Relaxed structures: Mg2SiO4

The amount of Bi in Mg2SiO4 was varied, by putting it in place of one Mg atom in cells of 56 and 14 atoms. In each cell the atoms and the lattice relaxed.

Bi substituting for Mg in Mg2SiO4 (Fd-3m), 6.25% Bi, spin-polarized, relaxed in HSE06:
{"group": "R-3m", "cell": {"a": 11.62, "c": 13.991}, "sites": [["Bi", "3b", 0, 0, 0.5], ["Mg", "9d", 0, 0.5, 0.5], ["Mg", "18f", 0, 0.2503, 0], ["Mg", "18h", 0.0834, 0.1668, 0.6694], ["O", "6c", 0, 0, 0.2422], ["O", "18h", 0.0019, 0.501, 0.7559], ["O", "18h", 0.0786, 0.1572, 0.9157], ["O", "18h", 0.0987, 0.1973, 0.4115], ["O", "36i", 0.0034, 0.2479, 0.2462], ["Si", "6c", 0, 0, 0.1225], ["Si", "18h", 0.0129, 0.5065, 0.875]]}

Bi substituting for Mg in Mg2SiO4 (Fd-3m), 6.25% Bi, spin-polarized, relaxed in PBEsol:
{"group": "R-3m", "cell": {"a": 11.642, "c": 14.026}, "sites": [["Bi", "3b", 0, 0, 0.5], ["Mg", "9d", 0, 0.5, 0.5], ["Mg", "18f", 0, 0.2504, 0], ["Mg", "18h", 0.0833, 0.1666, 0.6691], ["O", "6c", 0, 0, 0.2424], ["O", "18h", 0.0016, 0.5008, 0.7556], ["O", "18h", 0.0789, 0.1578, 0.9158], ["O", "18h", 0.0984, 0.1969, 0.4107], ["O", "36i", 0.0029, 0.2479, 0.2463], ["Si", "6c", 0, 0, 0.1224], ["Si", "18h", 0.013, 0.5065, 0.8751]]}

Bi substituting for Mg in Mg2SiO4 (Fd-3m), 6.25% Bi, spin-polarized, relaxed in r2SCAN:
{"group": "R-3m", "cell": {"a": 11.623, "c": 13.995}, "sites": [["Bi", "3b", 0, 0, 0.5], ["Mg", "9d", 0, 0.5, 0.5], ["Mg", "18f", 0, 0.2504, 0], ["Mg", "18h", 0.0833, 0.1667, 0.6692], ["O", "6c", 0, 0, 0.2423], ["O", "18h", 0.0017, 0.5009, 0.7558], ["O", "18h", 0.0787, 0.1574, 0.9157], ["O", "18h", 0.0988, 0.1976, 0.4109], ["O", "36i", 0.0032, 0.2479, 0.2462], ["Si", "6c", 0, 0, 0.1225], ["Si", "18h", 0.013, 0.5065, 0.8751]]}

Bi substituting for Mg in Mg2SiO4 (Fd-3m), 25% Bi, spin-polarized, relaxed in HSE06:
14
Lattice="-0.3059 4.2465 4.2465 4.2465 -0.3059 4.2465 4.2465 4.2465 -0.3059" pbc="T T T"
Si 2.192 2.214 2.219
Mg 5.255 3.579 2.428
O 5.491 5.461 2.786
O 3.166 3.188 3.193
Mg 2.4 5.277 3.584
O 7.446 4.786 4.746
O 4.719 7.469 4.791
Bi 5.102 5.125 5.129
Mg 3.557 2.423 5.282
O 5.439 2.781 5.518
O 2.759 5.513 5.466
O 7.039 7.062 7.067
O 4.763 4.741 7.474
Si 8.013 8.035 8.04

Bi substituting for Mg in Mg2SiO4 (Fd-3m), 25% Bi, spin-polarized, relaxed in PBEsol:
14
Lattice="-0.2913 4.2415 4.2415 4.2415 -0.2913 4.2415 4.2415 4.2415 -0.2913" pbc="T T T"
Si 2.177 2.2 2.205
Mg 5.251 3.532 2.487
O 5.45 5.447 2.79
O 3.158 3.18 3.185
Mg 2.459 5.273 3.537
O 7.448 4.808 4.79
O 4.763 7.47 4.813
Bi 5.105 5.128 5.132
Mg 3.509 2.482 5.278
O 5.424 2.786 5.477
O 2.763 5.472 5.452
O 7.053 7.075 7.08
O 4.785 4.785 7.475
Si 8.034 8.056 8.061

Bi substituting for Mg in Mg2SiO4 (Fd-3m), 25% Bi, spin-polarized, relaxed in r2SCAN:
14
Lattice="-0.3072 4.2406 4.2406 4.2406 -0.3072 4.2406 4.2406 4.2406 -0.3072" pbc="T T T"
Si 2.178 2.2 2.205
Mg 5.248 3.545 2.452
O 5.467 5.444 2.773
O 3.153 3.176 3.181
Mg 2.424 5.271 3.55
O 7.443 4.788 4.75
O 4.723 7.465 4.793
Bi 5.094 5.116 5.121
Mg 3.523 2.447 5.275
O 2.746 5.489 5.449
O 5.422 2.768 5.494
O 7.035 7.058 7.063
O 4.766 4.746 7.47
Si 8.011 8.033 8.038
